Relaxed structures: YScAlInN4

In YScAlInN4, one N atom in 16 (next to 2 Al, 1 In, 1 Sc and 2 Y) was replaced by C or O. All runs used one cell of 32 atoms, in which the atoms and the lattice relaxed.

YScAlInN4 (Cm), relaxed in r2SCAN (VASP):
{"group": "Cm", "cell": {"a": 10.718, "b": 3.219, "c": 5.545, "beta": 99.57}, "sites": [["Al", "2a", 0.2541, 0.5, 0.2551], ["In", "2a", 0.4996, 0, 0.501], ["N", "2a", 0.1343, 0.5, 0.8839], ["N", "2a", 0.1402, 0, 0.3711], ["N", "2a", 0.36, 0, 0.1348], ["N", "2a", 0.3654, 0.5, 0.6052], ["Sc", "2a", 0.2472, 0, 0.7416], ["Y", "2a", 0.4993, 0.5, 0.0074]]}

C substituting for N (next to 2 Al, 1 In, 1 Sc and 2 Y) in YScAlInN4 (Cm), 1 in 16, spin-polarized, relaxed in r2SCAN (VASP):
32
Lattice="5.3598 -4.8524 0.0496 4.4343 1.6158 5.5529 -6.2887 -1.6228 5.4613" pbc="T T T"
N 3.871 -3.253 0.777
Sc 2.499 -1.611 1.501
N 1.055 -3.236 2.182
N 1.095 -0.015 2.201
In -0.462 -1.609 2.737
In 4.901 -3.251 2.8
N 3.262 -4.902 3.502
N 3.212 -1.692 3.55
Al -3.439 -1.494 3.926
Al 1.911 -3.203 4.111
Al 1.924 -0.062 4.158
N 0.714 -4.816 4.758
N 6.059 -3.278 4.814
N 0.677 -1.625 4.79
Y -0.949 -3.237 5.47
Y 4.437 -1.635 5.513
Y -0.93 -0.012 5.478
N 2.902 0 6.149
N 2.899 -3.232 6.211
N -2.398 -1.616 6.319
Sc 1.527 -1.63 6.946
Sc 1.554 -4.869 6.971
Sc 6.912 -3.227 6.975
N 0.172 0.041 7.636
N 0.172 -3.273 7.655
In 3.957 -3.235 8.29
In -1.347 -1.625 8.28
N 2.33 -4.755 9.029
N 2.29 -1.557 9.014
Al 0.983 -3.38 9.545
C -0.158 -1.627 10.225
Y 3.53 -4.839 11.015

C substituting for N (next to 2 Al, 1 In, 1 Sc and 2 Y) in YScAlInN4 (Cm), 1 in 16, spin-polarized, relaxed in PBEsol (VASP):
32
Lattice="5.3415 -4.8402 0.0449 4.4147 1.6117 5.4899 -6.2657 -1.6124 5.4014" pbc="T T T"
N 3.828 -3.244 0.707
Sc 2.477 -1.608 1.465
N 1.064 -3.23 2.146
N 1.087 -0.008 2.16
In -0.458 -1.606 2.703
In 4.882 -3.232 2.757
N 3.251 -4.874 3.46
N 3.208 -1.681 3.489
Al -3.408 -1.51 3.967
Al 1.926 -3.201 4.084
Al 1.934 -0.028 4.113
N 0.701 -4.802 4.719
N 0.674 -1.614 4.74
N 6.028 -3.264 4.773
Y -0.925 -3.223 5.407
Y 4.427 -1.627 5.446
Y -0.915 -0.005 5.414
N 2.874 -3.223 6.117
N 2.882 0 6.08
N -2.423 -1.604 6.178
Sc 1.539 -4.845 6.89
Sc 6.875 -3.224 6.908
Sc 1.518 -1.619 6.873
N 0.168 -3.25 7.557
N 0.172 0.033 7.553
In 3.947 -3.228 8.194
In -1.356 -1.614 8.18
N 2.304 -4.772 8.922
N 2.295 -1.579 8.908
Al 1.01 -3.333 9.503
C -0.179 -1.612 10.12
Y 3.518 -4.827 10.89

O substituting for N (next to 2 Al, 1 In, 1 Sc and 2 Y) in YScAlInN4 (Cm), 1 in 16, relaxed in r2SCAN (VASP):
32
Lattice="5.3718 -4.8341 0.0024 4.3945 1.6076 5.4569 -6.3421 -1.6073 5.4532" pbc="T T T"
N 3.787 -3.226 0.604
Sc 2.478 -1.614 1.418
N 1.059 -3.215 2.164
N 1.048 -0.004 2.154
In 4.892 -3.225 2.738
In -0.476 -1.615 2.729
N 3.255 -4.828 3.431
N 3.312 -1.533 3.409
Al -3.393 -1.508 4.049
Al 1.881 -3.251 4.1
Al 1.916 -0.031 4.063
N 0.674 -4.833 4.717
N 6.055 -3.216 4.714
N 0.685 -1.62 4.709
Y -0.984 -3.22 5.424
Y 4.386 -1.62 5.445
Y -0.949 0.004 5.43
Y -0.977 -6.434 5.455
N -2.559 -1.604 6.033
N 2.834 -3.218 6.065
N 2.833 -0.005 6.095
Sc 1.5 -4.84 6.823
Sc 6.871 -3.218 6.84
Sc 1.499 -1.616 6.862
N 0.066 -3.22 7.656
N 0.058 -0.015 7.663
In -1.471 -1.608 8.133
In 3.918 -3.221 8.186
N 2.306 -4.836 8.875
N 2.243 -1.633 8.903
Al 1.022 -3.35 9.477
O -0.349 -1.58 10.237

O substituting for N (next to 2 Al, 1 In, 1 Sc and 2 Y) in YScAlInN4 (Cm), 1 in 16, relaxed in PBEsol (VASP):
32
Lattice="5.3385 -4.801 0.0192 4.3869 1.5993 5.4427 -6.296 -1.6079 5.4133" pbc="T T T"
N 3.766 -3.206 0.607
Sc 2.465 -1.605 1.429
N 1.06 -3.196 2.147
N 1.055 -0.006 2.134
In 4.869 -3.204 2.735
In -0.471 -1.604 2.713
N 3.24 -4.791 3.426
N 3.289 -1.547 3.41
Al -3.361 -1.523 4.025
Al 1.899 -3.221 4.086
Al 1.922 -0.016 4.064
N 0.674 -4.813 4.708
N 6.025 -3.193 4.72
N 0.685 -1.609 4.7
Y -0.956 -3.208 5.397
Y 4.379 -1.613 5.433
Y -0.928 -0.001 5.4
N -2.532 -1.605 6.004
N 2.829 -3.2 6.052
N 2.83 -0.005 6.067
Sc 1.499 -4.813 6.808
Sc 6.844 -3.198 6.833
Sc 1.502 -1.608 6.835
N 0.087 -3.203 7.613
N 0.084 -0.019 7.616
In -1.458 -1.605 8.076
In 3.912 -3.203 8.158
N 2.308 -4.825 8.846
N 2.246 -1.614 8.873
Al 1.022 -3.292 9.466
O -0.298 -1.605 10.185
Y 3.429 -4.805 10.866
